TaTiSi2 (Pmn21)

TaTiSi2 was derived from ZrTiSi2 (Pmn21) by replacing Zr by Ta.

Method
Structure relaxed by r2SCAN in our DFT code. Relaxed separately: PBEsol (our DFT code).

Computing times, on virtual CPUs of a shared AMD EPYC server
Method | k-points | One run
r2SCAN (our DFT code) | 11×6×8 | 1.7 min on 1 CPU
PBEsol (our DFT code) | 11×6×8 | 62 s on 1 CPU
rMS-RPBEl (VASP) | 11×6×8 | not given
LAK (VASP) | 11×6×8 | not given
HSE06 (our DFT code) | 9×5×7 | 92 s on 4 CPUs
HISS (our DFT code) | 9×5×7 | 89 s on 4 CPUs
One run is the wall time to compute the 8-atom cell from scratch, at fixed geometry with those k-points, plus any analysis of its bands, orbitals and charges, which differs between methods.

The resistivity is only the part that phonons cause in a perfect, ordered crystal, by the Boltzmann equation with harmonic phonons and no thermal expansion. In tests, half of 74 compounds measured 1.1 to 2 times r2SCAN's value, or 1.2 to 2.1 times PBEsol's, in part from their defects. A quarter measured more, carbides often several times as much, and a few about a third less than was computed. Spin-orbit coupling is left out, and can matter with Ta: in tests with Ta, W, Re, Ir and Pt, leaving it out put the resistivity 4 to 36% low. The mean over directions is the inverse of the mean conductivity, and is near a polycrystal's value.

Structure
data_TaTiSi2
_symmetry_space_group_name_H-M 'Pmn21'
_symmetry_Int_Tables_number 31
_cell_length_a 3.691
_cell_length_b 6.465
_cell_length_c 4.984
_cell_angle_alpha 90
_cell_angle_beta 90
_cell_angle_gamma 90
loop_
_atom_site_label
_atom_site_fract_x
_atom_site_fract_y
_atom_site_fract_z
Si1 0 0.2131 0.4848
Si2 0 0.6994 0.2673
Ti1 0 0.5758 0.7545
Ta1 0 0.0731 0.9988

Properties
Method | Formation energy (eV/atom) | Volume per atom (Å³) | Resistivity from phonons at 300 K (mean over directions), in μΩ cm | Bulk modulus (GPa)
r2SCAN | −0.639 | 14.86 | 29.8 | n/a
PBEsol | −0.687 | 14.69 | 30.3 | 183

It has no band gap in r2SCAN, and the states at the Fermi level are mainly Ti d and Ta d. It has none in HSE06 or HISS either.

Stability
At 0 K, r2SCAN finds no imaginary vibration in a supercell of 128 atoms.